Relaxed structures from a DFT study of interstitial P in GeSe (Pnma)

They can include metastable forms and reference structures, such as a clean host or a free molecule. Learned potentials proposed many of the starting structures, and made any amorphous part.

A periodic cell (Ge24PSe24, charge +2, net moment 1 μB), relaxed in DD-RSH-CAM:
49
Lattice="0 -3.7969 -9.0978 0 -11.3908 0 -10.9665 0 -4.5489" pbc="T T T"
Se -9.388 -12.266 -11.47
Se -9.412 -8.469 -11.418
Se -9.361 -4.658 -11.45
Ge -6.938 -12.241 -10.899
Ge -6.929 -8.358 -10.913
Ge -6.872 -4.629 -10.869
Ge -1.364 -8.615 -9.621
Ge -1.303 -12.242 -9.526
Ge -1.474 -5.011 -9.268
Se -3.824 -12.416 -9.164
Se -7.298 -10.322 -9.211
Se -3.899 -8.637 -9.19
Se -7.196 -6.53 -9.181
Se -4.035 -4.81 -9.231
Se -7.194 -2.731 -9.203
Ge -9.656 -6.562 -8.561
Ge -9.629 -2.79 -8.533
Ge -9.309 -10.393 -7.94
Ge -4.305 -6.714 -7.568
Ge -4.202 -10.519 -7.498
Ge -4.283 -2.94 -7.502
Se -1.726 -6.614 -7.133
Se -1.763 -2.987 -7.008
Se -1.71 -10.496 -6.937
Se -9.256 -4.68 -6.884
Se -9.093 -12.39 -6.656
Se -9.152 -8.368 -6.689
Ge -6.755 -4.65 -6.212
Ge -6.556 -12.287 -6.061
Ge -6.599 -8.413 -6.116
Ge -1.4 -12.436 -5.31
Ge -1.324 -8.495 -5.274
Ge -1.301 -4.83 -5.323
Se -3.772 -12.467 -4.514
Se -3.739 -8.663 -4.535
Se -7.105 -6.52 -4.505
Se -3.706 -4.873 -4.539
Se -7.141 -2.82 -4.464
Se -7.022 -10.337 -4.45
Ge -9.591 -10.376 -4.052
Ge -9.63 -6.554 -4.041
Ge -9.671 -2.782 -4.02
P -0.644 -10.468 -3.923
Ge -4.285 -10.554 -2.926
Ge -4.071 -6.762 -2.841
Ge -4.033 -3.014 -2.804
Se -1.583 -6.716 -2.243
Se -1.593 -2.885 -2.137
Se -1.728 -10.572 -1.998

A periodic cell (Ge24PSe24, charge +1), relaxed in DD-RSH-CAM:
49
Lattice="0 -3.7969 -9.0978 0 -11.3908 0 -10.9665 0 -4.5489" pbc="T T T"
Ge -9.575 -6.599 -13.061
Ge -9.621 -10.323 -13.003
Ge -10.741 -13.442 -12.727
Se -9.224 -12.159 -11.275
Se -9.21 -8.494 -11.348
Se -9.047 -4.863 -11.192
Ge -6.713 -8.454 -10.782
Ge -6.625 -12.295 -10.733
Ge -6.504 -4.727 -10.615
Se -7.046 -10.348 -9.126
Se -3.7 -8.643 -9.062
Se -3.814 -12.427 -9.017
Se -7.078 -6.647 -9
Se -3.791 -4.839 -8.997
Se -7.001 -2.772 -9.031
Ge -9.578 -10.37 -8.765
Ge -9.531 -2.812 -8.706
Ge -9.609 -6.593 -8.565
Ge -4.122 -10.522 -7.352
Ge -4.056 -6.791 -7.325
Ge -4.025 -2.919 -7.342
Se -9.258 -12.252 -7.092
Se -9.436 -8.522 -6.886
Se -9.309 -4.655 -6.935
Se -1.641 -10.513 -6.754
Se -1.618 -6.688 -6.639
Se -1.512 -2.947 -6.608
Ge -6.785 -12.291 -6.422
Ge -7 -8.471 -6.286
Ge -6.826 -4.688 -6.329
Ge -1.325 -12.31 -4.975
Ge -1.392 -8.624 -5.027
Ge -1.42 -4.939 -4.77
Se -7.148 -2.766 -4.7
Se -7.285 -10.516 -4.587
Se -3.916 -8.628 -4.578
Se -7.183 -6.568 -4.604
Se -3.996 -4.732 -4.626
Se -3.822 -12.361 -4.543
P -9.288 -11.503 -4.166
Ge -4.346 -6.654 -3.016
Ge -4.254 -2.885 -2.886
Ge -4.151 -10.482 -2.84
Se -1.766 -6.528 -2.611
Se -1.742 -2.833 -2.303
Se -1.696 -10.418 -2.231
Ge -1.422 -8.317 -0.732
Ge -1.285 -4.804 -0.739
Ge -1.384 -0.975 -0.607

A periodic cell (Ge24PSe24, net moment 1 μB), relaxed in DD-RSH-CAM:
49
Lattice="0 -3.7969 -9.0978 0 -11.3908 0 -10.9665 0 -4.5489" pbc="T T T"
Se -9.592 -12.224 -11.579
Se -9.456 -4.808 -11.626
Se -9.374 -8.492 -11.528
Ge -7.13 -12.272 -11.192
Ge -7.044 -4.705 -10.974
Ge -6.897 -8.511 -10.914
P -7.836 -2.769 -9.709
Ge -1.285 -4.803 -9.61
Ge -1.395 -8.592 -9.548
Se -7.239 -10.461 -9.313
Se -7.193 -6.576 -9.229
Se -3.612 -12.393 -9.014
Se -3.87 -8.61 -9.004
Se -3.708 -4.77 -8.992
Ge -9.638 -10.383 -8.563
Ge -9.614 -6.656 -8.563
Ge -9.975 -2.848 -8.469
Se -6.384 -2.726 -8.079
Ge -4.124 -10.537 -7.338
Ge -4.136 -6.689 -7.323
Ge -3.779 -2.875 -7.29
Se -9.3 -12.315 -6.919
Se -9.173 -8.511 -6.861
Se -9.26 -4.724 -6.934
Se -1.651 -10.443 -6.718
Se -1.66 -6.698 -6.717
Se -1.362 -2.9 -6.715
Ge -6.769 -4.721 -6.352
Ge -6.878 -12.262 -6.27
Ge -6.705 -8.48 -6.071
Ge -1.206 -12.333 -5.05
Ge -1.327 -8.572 -5.026
Ge -1.265 -4.829 -5.014
Se -7.122 -2.818 -4.619
Se -3.7 -12.397 -4.499
Se -3.813 -8.623 -4.494
Se -3.765 -4.777 -4.535
Se -7.217 -10.337 -4.422
Se -7.115 -6.636 -4.391
Ge -9.642 -6.556 -4.17
Ge -9.622 -2.893 -4.209
Ge -9.747 -10.399 -4.145
Ge -4.173 -6.688 -2.858
Ge -4.175 -2.902 -2.861
Ge -4.092 -10.529 -2.785
Se -1.608 -10.479 -2.2
Se -1.695 -6.626 -2.223
Se -1.71 -2.912 -2.146
Ge -1.205 -8.514 -0.583

A periodic cell (Ge24PSe24, charge -1), relaxed in DD-RSH-CAM:
49
Lattice="0 -3.7969 -9.0978 0 -11.3908 0 -10.9665 0 -4.5489" pbc="T T T"
Se -9.595 -12.208 -11.589
Se -9.461 -4.822 -11.628
Se -9.375 -8.492 -11.515
Ge -7.126 -12.286 -11.188
Ge -7.048 -4.661 -10.995
Ge -6.9 -8.498 -10.897
P -7.872 -2.776 -9.716
Ge -1.411 -8.579 -9.559
Se -7.21 -10.451 -9.286
Se -7.186 -6.561 -9.222
Se -3.589 -12.398 -8.997
Se -3.876 -8.602 -8.996
Se -3.647 -4.772 -8.976
Ge -9.596 -10.389 -8.556
Ge -9.595 -6.648 -8.577
Ge -9.989 -2.842 -8.521
Se -6.354 -2.801 -8.133
Ge -4.106 -10.533 -7.328
Ge -4.127 -6.678 -7.321
Ge -3.766 -2.881 -7.258
Se -9.263 -4.711 -6.961
Se -9.266 -12.339 -6.939
Se -9.191 -8.499 -6.85
Se -1.633 -10.421 -6.722
Se -1.659 -6.709 -6.691
Se -1.352 -2.896 -6.672
Ge -6.784 -4.723 -6.376
Ge -6.807 -12.304 -6.327
Ge -6.74 -8.49 -6.048
Ge -1.208 -12.313 -5.035
Ge -1.329 -8.571 -5.001
Ge -1.279 -4.83 -4.973
Se -7.125 -2.844 -4.628
Se -3.728 -12.389 -4.507
Se -3.832 -8.618 -4.49
Se -3.798 -4.772 -4.538
Se -7.245 -10.338 -4.398
Se -7.122 -6.64 -4.375
Ge -9.641 -6.54 -4.178
Ge -9.613 -2.901 -4.209
Ge -9.738 -10.393 -4.141
Ge -4.213 -6.685 -2.859
Ge -4.228 -2.894 -2.875
Ge -4.103 -10.529 -2.781
Se -1.614 -10.48 -2.204
Se -1.726 -6.629 -2.219
Se -1.749 -2.906 -2.161
Ge -1.19 -8.516 -0.591
Ge -1.233 -1.02 -0.54

A periodic cell (Ge24PSe24, charge -3), relaxed in DD-RSH-CAM:
49
Lattice="0 -3.7969 -9.0978 0 -11.3908 0 -10.9665 0 -4.5489" pbc="T T T"
Ge -9.58 -6.604 -12.96
Ge -10.372 -14.241 -12.659
Ge -6.747 -12.655 -11.376
Se -9.226 -12.305 -11.414
Se -9.128 -8.516 -11.36
Se -9.427 -4.712 -11.155
Ge -6.943 -4.008 -11.135
Ge -6.665 -8.425 -10.533
Se -7.079 -6.41 -9.145
Se -3.596 -12.378 -8.95
Se -3.64 -8.596 -8.975
Se -3.692 -4.778 -9.044
Se -6.941 -10.245 -8.841
Ge -9.524 -2.848 -8.758
Se -7.061 -2.815 -8.772
Ge -9.511 -6.656 -8.554
Ge -9.398 -10.288 -8.547
Ge -4.138 -2.923 -7.411
Ge -4.028 -6.691 -7.315
Ge -3.969 -10.503 -7.23
Se -9.52 -12.368 -7.046
Se -9.483 -4.684 -6.945
Se -1.475 -10.478 -6.657
Se -9.203 -8.472 -6.738
Ge -6.669 -8.101 -6.575
Se -1.521 -6.623 -6.642
Ge -7.093 -12.392 -6.51
Ge -6.988 -4.6 -6.527
Se -1.671 -2.899 -6.502
Ge -1.044 -8.534 -5.004
Ge -1.357 -12.331 -4.866
Ge -1.372 -4.819 -4.79
Se -3.878 -12.432 -4.719
Se -7.147 -6.426 -4.676
Se -7.206 -2.825 -4.73
Se -7.961 -10.942 -4.625
P -6.273 -9.52 -4.585
Se -3.569 -8.483 -4.467
Se -3.886 -4.828 -4.459
Ge -9.519 -6.595 -4.013
Ge -4.482 -10.545 -3.174
Ge -4.364 -2.867 -2.895
Ge -4.179 -6.74 -2.722
Se -1.613 -10.442 -2.183
Se -1.618 -6.642 -2.181
Se -1.82 -2.856 -2.247
Ge -1.133 -8.598 -0.567
Ge -1.197 -4.704 -0.586
Ge -1.239 -0.933 -0.596

A periodic cell (Ge24PSe24, charge -3), relaxed in DD-RSH-CAM:
49
Lattice="0 -3.7969 -9.0978 0 -11.3908 0 -10.9665 0 -4.5489" pbc="T T T"
Ge -9.448 -14.181 -12.969
Se -9.049 -12.205 -11.37
Se -8.98 -8.405 -11.442
Se -8.778 -4.686 -11.433
Ge -5.96 -5 -10.691
Ge -6.614 -12.251 -10.585
Ge -6.493 -8.456 -10.614
Ge -1.574 -12.392 -9.432
Ge -1.532 -5.042 -9.373
Se -3.808 -8.736 -9.073
Se -6.864 -10.333 -8.976
Se -7.031 -6.583 -8.964
Se -4.033 -4.949 -8.863
Se -7.152 -2.621 -8.882
Se -3.972 -12.416 -8.839
Ge -9.593 -6.465 -8.693
Ge -9.655 -2.639 -8.609
Ge -9.623 -10.233 -8.471
Se -1.384 -6.812 -7.382
Ge -4.082 -10.478 -7.202
Ge -3.932 -6.896 -7.154
Se -1.568 -3.074 -7.139
Ge -4.081 -3.03 -7.131
Se -9.361 -8.319 -6.85
Se -9.388 -4.592 -6.947
Se -9.417 -12.144 -6.837
Se -1.582 -10.529 -6.77
Ge -6.895 -12.279 -6.686
Ge -6.831 -8.329 -6.461
Ge -6.874 -4.586 -6.454
Ge -1.067 -5.013 -5.597
Ge -1.486 -8.562 -4.979
Se -3.466 -5.063 -4.985
Ge -1.514 -12.355 -4.887
Se -7.104 -10.286 -4.765
Se -7.076 -2.696 -4.795
Se -7.07 -6.466 -4.712
Se -4.007 -12.363 -4.55
Se -3.963 -8.609 -4.611
Ge -9.478 -6.513 -3.954
Ge -9.462 -2.707 -3.954
P -1.048 -10.401 -3.506
Ge -5.022 -10.389 -3.079
Ge -4.139 -6.596 -3.065
Ge -4.627 -3.049 -3.045
Se -1.762 -6.885 -2.303
Se -2.118 -2.923 -2.219
Se -2.428 -10.506 -1.806
Ge -1.429 -4.82 -0.703
